Relaxed structures: Zn2SSe

In Zn2SSe, one S atom in 8 was replaced by Br or Sb. All runs used one cell of 32 atoms, in which the atoms and the lattice relaxed.

Zn2SSe (Pmn21), relaxed in PBEsol:
{"group": "Pmn2_1", "cell": {"a": 3.876, "b": 6.725, "c": 6.364}, "sites": [["S", "2a", 0, 0.4222, 0.8772], ["Se", "2a", 0, 0.0884, 0.3722], ["Zn", "2a", 0, 0.0948, 0.9907], ["Zn", "2a", 0, 0.4269, 0.5099]]}

Br substituting for S in Zn2SSe (Pmn21), 1 in 8, relaxed in PBEsol:
32
Lattice="6.4423 0 6.779 6.4386 0 -6.7755 6.4405 7.8561 0.0018" pbc="T T T"
Zn 12.93 7.841 -6.141
Zn 9.492 4.169 -4.015
S 7.192 3.941 -3.92
S 13.633 7.843 -3.919
Zn 6.379 1.964 -2.904
Br 10.463 1.964 -2.856
Zn 12.819 5.883 -2.883
S 10.463 5.912 -2.843
Zn 3.277 1.964 -0.637
Se 7.217 1.964 -0.583
Se 7.255 5.891 -0.593
Zn 9.691 5.897 -0.648
Se 13.695 5.893 -0.592
Zn 16.131 5.887 -0.646
Se 13.714 1.964 -0.546
Zn 9.616 1.964 -0.388
Se 4.053 3.934 0.57
Zn 6.501 3.94 0.648
Zn 12.932 3.943 0.636
Se 10.488 3.962 0.605
Se 16.929 7.822 0.607
Se 10.494 7.85 0.572
Zn 12.942 7.844 0.65
S 7.267 3.957 2.848
Zn 9.494 7.615 2.763
Zn 9.631 0.004 2.909
Zn 9.631 3.924 2.909
S 13.708 7.827 2.85
Zn 6.686 1.964 3.881
S 10.458 1.964 3.925
S 10.465 5.872 3.935
Zn 12.821 5.901 3.894

Br substituting for S in Zn2SSe (Pmn21), 1 in 8, relaxed in r2SCAN:
32
Lattice="6.4853 0 6.8206 6.4829 0 -6.8183 6.4841 7.908 0.0011" pbc="T T T"
Zn 13.014 7.893 -6.184
Zn 9.555 4.208 -4.048
S 7.246 3.968 -3.95
S 13.73 7.894 -3.949
Zn 6.426 1.977 -2.922
Br 10.534 1.977 -2.869
Zn 12.909 5.923 -2.901
S 10.534 5.952 -2.859
Zn 9.753 5.935 -0.652
Zn 16.237 5.927 -0.651
Zn 3.296 1.977 -0.636
Se 7.269 1.977 -0.584
Se 13.805 1.977 -0.551
Se 7.304 5.93 -0.596
Se 13.788 5.932 -0.595
Zn 9.676 1.977 -0.379
Se 4.079 3.961 0.572
Zn 6.541 3.967 0.649
Se 10.558 3.986 0.606
Zn 13.015 3.969 0.636
Se 10.563 7.901 0.573
Zn 13.025 7.895 0.65
Se 17.042 7.876 0.608
Zn 9.556 7.654 2.771
Zn 9.699 0.005 2.927
Zn 9.699 3.949 2.927
S 7.316 3.982 2.863
S 13.8 7.88 2.864
Zn 6.746 1.977 3.904
Zn 12.91 5.939 3.918
S 10.528 1.977 3.953
S 10.535 5.91 3.96
